Relaxed structures: Zn8S5Se3

One point defect at a time was put into Zn8S5Se3: Zn vacancy (site 4 of 8); Se vacancy (site 2 of 3). The perfect cell has 48 atoms. Its lattice was held, and the atoms relaxed.

Zn8S5Se3 (R3m), relaxed in r2SCAN+D4:
{"group": "R3m", "cell": {"a": 3.868, "c": 75.951}, "sites": [["S", "3a", 0, 0, 0.0288], ["S", "3a", 0, 0, 0.3217], ["S", "3a", 0, 0, 0.5338], ["S", "3a", 0, 0, 0.6147], ["S", "3a", 0, 0, 0.9076], ["Se", "3a", 0, 0, 0.1582], ["Se", "3a", 0, 0, 0.404], ["Se", "3a", 0, 0, 0.7811], ["Zn", "3a", 0, 0, 0.1261], ["Zn", "3a", 0, 0, 0.291], ["Zn", "3a", 0, 0, 0.3718], ["Zn", "3a", 0, 0, 0.5033], ["Zn", "3a", 0, 0, 0.584], ["Zn", "3a", 0, 0, 0.749], ["Zn", "3a", 0, 0, 0.8769], ["Zn", "3a", 0, 0, 0.9981]]}

A neutral Zn vacancy (site 4 of 8) in Zn8S5Se3 (R3m), 48-atom cell, relaxed in r2SCAN:
47
Lattice="5.8227 -3.3617 0 0 6.7234 0 1.9409 1.1206 25.4205" pbc="T T T"
Zn 3.882 0 0.178
Zn 1.941 3.362 0.179
Zn 5.823 3.362 0.178
S 1.941 1.12 0.91
S 5.823 1.121 0.91
S 3.883 4.483 0.91
Zn 1.942 1.124 3.276
Zn 5.826 1.12 3.276
Zn 3.88 4.481 3.276
S 5.823 -1.121 3.987
S 3.883 2.241 3.987
S 1.942 5.604 3.987
Zn 5.862 -1.098 6.372
Zn 3.843 2.264 6.371
Zn 1.942 5.558 6.371
S 3.882 0 7.043
S 5.823 3.362 7.043
S 1.942 3.362 7.076
Zn 3.882 -0.001 9.409
Zn 5.822 3.362 9.409
S 5.796 -1.136 10.09
S 3.909 2.225 10.09
S 1.94 5.635 10.09
Zn 5.816 -1.124 12.342
Zn 3.885 2.238 12.342
Zn 1.94 5.608 12.342
Se 1.94 1.129 13.334
Se 5.83 1.115 13.334
Se 3.872 4.477 13.334
Zn 1.94 1.122 15.757
Zn 5.823 1.119 15.757
Zn 3.88 4.481 15.757
Se 3.881 0 16.685
Se 1.94 3.361 16.69
Se 5.822 3.361 16.685
Zn 3.882 0 19.13
Zn 1.941 3.362 19.134
Zn 5.823 3.362 19.13
Se 5.822 -1.121 20.036
Se 3.882 2.241 20.036
Se 1.941 5.603 20.036
Zn 5.823 -1.12 22.508
Zn 3.883 2.241 22.508
Zn 1.942 5.603 22.508
S 1.941 1.121 23.235
S 5.823 1.121 23.235
S 3.882 4.483 23.235

A neutral Zn vacancy (site 4 of 8) in Zn8S5Se3 (R3m), 48-atom cell, relaxed in PBEsol:
47
Lattice="5.7888 -3.3422 0 0 6.6844 0 1.9296 1.1141 25.2627" pbc="T T T"
Zn 3.86 0 0.185
Zn 1.93 3.342 0.187
Zn 5.789 3.342 0.185
S 1.93 1.113 0.912
S 5.788 1.115 0.912
S 3.86 4.457 0.912
Zn 1.93 1.116 3.264
Zn 5.791 1.114 3.264
Zn 3.859 4.456 3.264
S 5.79 -1.113 3.972
S 3.859 2.229 3.972
S 1.93 5.57 3.972
Zn 5.834 -1.088 6.34
Zn 3.815 2.254 6.339
Zn 1.93 5.519 6.339
S 3.86 0 7
S 5.79 3.342 7
S 1.93 3.343 7.074
Zn 3.859 0 9.357
Zn 5.789 3.343 9.357
S 5.786 -1.116 10.002
S 3.863 2.226 10.002
S 1.929 5.575 10.002
Zn 5.781 -1.118 12.246
Zn 3.864 2.224 12.246
Zn 1.928 5.577 12.246
Se 1.928 1.123 13.237
Se 5.796 1.109 13.237
Se 3.85 4.451 13.238
Zn 1.929 1.115 15.647
Zn 5.789 1.113 15.647
Zn 3.857 4.455 15.647
Se 3.859 0 16.578
Se 1.929 3.342 16.582
Se 5.788 3.342 16.578
Zn 3.859 0 19.009
Zn 1.929 3.342 19.012
Zn 5.789 3.342 19.009
Se 5.788 -1.115 19.917
Se 3.859 2.228 19.917
Se 1.929 5.571 19.917
Zn 5.789 -1.114 22.376
Zn 3.86 2.228 22.376
Zn 1.93 5.571 22.376
S 1.93 1.114 23.096
S 5.789 1.114 23.096
S 3.859 4.456 23.097

A neutral Se vacancy (site 2 of 3) in Zn8S5Se3 (R3m), 48-atom cell, relaxed in r2SCAN:
47
Lattice="5.8227 -3.3617 0 0 6.7234 0 1.9409 1.1206 25.4205" pbc="T T T"
Zn 3.822 -0.025 0.062
Zn 1.888 3.331 0.068
Zn 5.771 3.322 0.062
S 1.886 1.092 0.843
S 5.771 1.088 0.843
S 3.835 4.455 0.837
Zn 1.92 1.11 3.2
Zn 5.803 1.108 3.2
Zn 3.865 4.473 3.196
S 5.808 -1.129 3.976
S 3.865 2.233 3.967
S 1.926 5.593 3.967
Zn 5.842 -1.109 6.335
Zn 3.898 2.252 6.324
Zn 1.958 5.611 6.324
S 3.898 0.012 7.096
S 1.967 3.377 7.106
S 5.841 3.37 7.096
Zn 3.923 0.033 9.457
Zn 2.008 3.4 9.472
Zn 5.871 3.381 9.457
S 5.882 -1.086 10.198
S 3.944 2.259 10.258
S 1.987 5.648 10.258
Zn 5.968 -1.037 12.521
Zn 3.979 2.214 12.622
Zn 1.966 5.7 12.622
Se 3.967 4.532 13.36
Se 5.943 1.128 13.596
Se 2.008 1.221 13.596
Zn 4.228 4.682 15.716
Zn 6.269 0.764 16.15
Zn 1.855 1.685 16.15
Se 3.883 0.125 16.688
Se 5.931 3.3 16.688
Zn 1.751 3.252 18.592
Zn 3.766 -0.082 19.119
Zn 5.694 3.302 19.119
Se 5.76 -1.157 19.924
Se 3.665 2.222 19.852
Se 1.816 5.425 19.852
Zn 3.758 2.211 22.337
Zn 1.853 5.511 22.337
Zn 5.761 -1.156 22.387
S 1.86 1.044 23.12
S 5.716 1.088 23.12
S 3.807 4.439 23.127

A neutral Se vacancy (site 2 of 3) in Zn8S5Se3 (R3m), 48-atom cell, relaxed in PBEsol:
47
Lattice="5.7888 -3.3422 0 0 6.6844 0 1.9296 1.1141 25.2627" pbc="T T T"
Zn 3.799 -0.024 0.059
Zn 1.878 3.312 0.065
Zn 5.738 3.302 0.059
S 1.875 1.086 0.836
S 5.737 1.08 0.836
S 3.813 4.43 0.829
Zn 1.909 1.104 3.179
Zn 5.769 1.101 3.179
Zn 3.843 4.447 3.175
S 3.843 2.22 3.942
S 1.914 5.56 3.942
S 5.774 -1.123 3.951
Zn 5.809 -1.103 6.297
Zn 3.875 2.239 6.285
Zn 1.946 5.579 6.285
S 3.875 0.012 7.053
S 1.955 3.357 7.064
S 5.807 3.35 7.053
Zn 3.9 0.032 9.401
Zn 1.997 3.381 9.417
Zn 5.837 3.361 9.401
S 5.848 -1.08 10.137
S 3.922 2.245 10.198
S 1.975 5.616 10.198
Zn 5.935 -1.029 12.447
Zn 3.955 2.2 12.546
Zn 1.953 5.667 12.546
Se 3.945 4.506 13.278
Se 5.909 1.121 13.528
Se 1.996 1.215 13.528
Zn 4.19 4.647 15.632
Zn 6.242 0.761 16.058
Zn 1.851 1.683 16.058
Se 3.864 0.136 16.586
Se 5.909 3.278 16.586
Zn 1.737 3.231 18.432
Zn 3.741 -0.082 19.005
Zn 5.658 3.281 19.005
Se 3.63 2.214 19.721
Se 1.803 5.378 19.721
Se 5.736 -1.144 19.793
Zn 5.73 -1.148 22.245
Zn 3.733 2.199 22.194
Zn 1.842 5.476 22.194
S 1.848 1.035 22.972
S 5.68 1.083 22.972
S 3.786 4.414 22.979

A neutral Se vacancy (site 2 of 3) in Zn8S5Se3 (R3m), 48-atom cell, relaxed in r2SCAN+D4:
47
Lattice="5.8018 -3.3497 0 0 6.6994 0 1.9339 1.1166 25.3171" pbc="T T T"
Zn 3.808 -0.024 0.059
Zn 1.882 3.32 0.065
Zn 5.751 3.31 0.059
S 1.879 1.088 0.838
S 5.75 1.083 0.838
S 3.822 4.44 0.831
Zn 1.913 1.106 3.186
Zn 5.782 1.104 3.186
Zn 3.852 4.457 3.182
S 5.787 -1.125 3.959
S 3.851 2.225 3.951
S 1.919 5.573 3.951
Zn 5.822 -1.105 6.31
Zn 3.884 2.244 6.299
Zn 1.951 5.591 6.299
S 3.884 0.012 7.068
S 1.96 3.365 7.079
S 5.82 3.358 7.068
Zn 3.908 0.032 9.42
Zn 2.001 3.388 9.437
Zn 5.85 3.369 9.42
S 5.86 -1.083 10.16
S 3.93 2.25 10.22
S 1.979 5.628 10.22
Zn 5.946 -1.033 12.475
Zn 3.965 2.205 12.574
Zn 1.958 5.681 12.574
Se 3.951 4.514 13.31
Se 5.923 1.124 13.551
Se 2.001 1.217 13.551
Zn 4.191 4.653 15.663
Zn 6.254 0.766 16.089
Zn 1.857 1.683 16.089
Se 3.871 0.126 16.62
Se 5.912 3.289 16.62
Zn 1.746 3.241 18.484
Zn 3.753 -0.082 19.045
Zn 5.674 3.291 19.045
Se 5.748 -1.148 19.838
Se 3.645 2.218 19.766
Se 1.81 5.398 19.766
Zn 3.744 2.204 22.241
Zn 1.847 5.49 22.241
Zn 5.743 -1.151 22.292
S 1.854 1.039 23.022
S 5.694 1.086 23.022
S 3.795 4.424 23.029
